Computed properties of TaRhAu2 (P4/mmm)

TaRhAu2 was built from TaRhNi2 (P4/mmm) by replacing Ni by Au.

How was it computed?
Structure relaxed by r2SCAN in our DFT code. Relaxed separately: PBEsol (our DFT code).

Computing times, on virtual CPUs of a shared AMD EPYC server
Method | k-points | One run
r2SCAN (our DFT code) | 11×11×10 | 43 s on 1 CPU
PBEsol (our DFT code) | 11×11×10 | 22 s on 1 CPU
MS-PBEl (VASP) | 11×11×10 | not given
r2SCAN+rVV10+SOC (our DFT code) | 11×11×10 | 66 s on 1 CPU
HSE06 (our DFT code) | 9×9×8 | 50 s on 4 CPUs
RPA@r2SCAN (VASP) | n/a | not given
One run is the wall time to compute the 4-atom cell from scratch, at fixed geometry with those k-points, plus any analysis of its bands, orbitals and charges, which differs between methods. The RPA's time for a cell covers about twenty starts of its program, on the primitive cell and several k-meshes, which count as one run.

A machine-learned potential finds that this structure, once disturbed, distorts and gains at least 104 meV per atom. The plasma energy is the unscreened one, from the bands' slopes on the Fermi surface, which was sampled on a fine grid of its own, and not on the k-mesh. It is not the plasmon's energy, which is shifted by transitions between bands. Among metals that have been measured, Drude fits to optical data mostly come within 10% of such values for simple and noble metals. They are up to about 40% lower for transition metals and their compounds, and lower still for strongly correlated ones. The mean over directions is a root mean square. Spin-orbit coupling can matter with Au and Ta: in tests on metals with 5d elements, it lowered the plasma energy by 5% typically and 17% at most. The product ρλ of resistivity and mean free path follows from the Fermi surface alone, which was sampled on a fine grid of its own, and not on the k-mesh. It assumes one mean free path λ for all electrons, and gives neither ρ nor λ by itself. The smaller it is, the less resistivity a thin film's or wire's surfaces add. As a guide to real films it is rough: among metals that have been measured, fits to resistivity against thickness match it for some, and are larger for most, at times tenfold. The mean over directions is a harmonic one. Spin-orbit coupling can matter with Au and Ta: in tests on W and Pt, it raised ρλ by 10 to 25%.

Where are the atoms?
{"space_group": "P4/mmm (No. 123)", "abc_angstrom": [4.054, 4.054, 3.982], "angles": [90, 90, 90], "sites": [["Au", "2e", 0, 0.5, 0.5], ["Rh", "1c", 0.5, 0.5, 0], ["Ta", "1a", 0, 0, 0]]}

What does the calculation predict?
Property | Method and value
Formation energy (eV/atom) | r2SCAN gives 0.029, PBEsol gives −0.008
Volume per atom (Å³) | r2SCAN gives 16.36, PBEsol gives 16.07
Drude plasma energy (mean over directions), in eV | r2SCAN gives 4.40, PBEsol gives 4.30
Resistivity times mean free path, ρλ (mean over directions), in 10⁻¹⁶ Ω m² | r2SCAN gives 9.2, PBEsol gives 9.2

It has no band gap in r2SCAN. It has none in HSE06 either. The machine-learned potential SevenNet-l3i5 has no result, as it relaxes the crystal to another structure.

What is known of its stability?
At 0 K, PBEsol finds no imaginary vibration at the zone centre. In r2SCAN it is unstable against its elements. The RPA's numerical error is about 5 meV per atom in a crystal with a clear gap and 15 in one without, or at times three times that, so it doesn't resolve smaller differences. In RPA@r2SCAN (VASP), at the r2SCAN geometry, this crystal's formation energy from the elements is 0.044 eV/atom.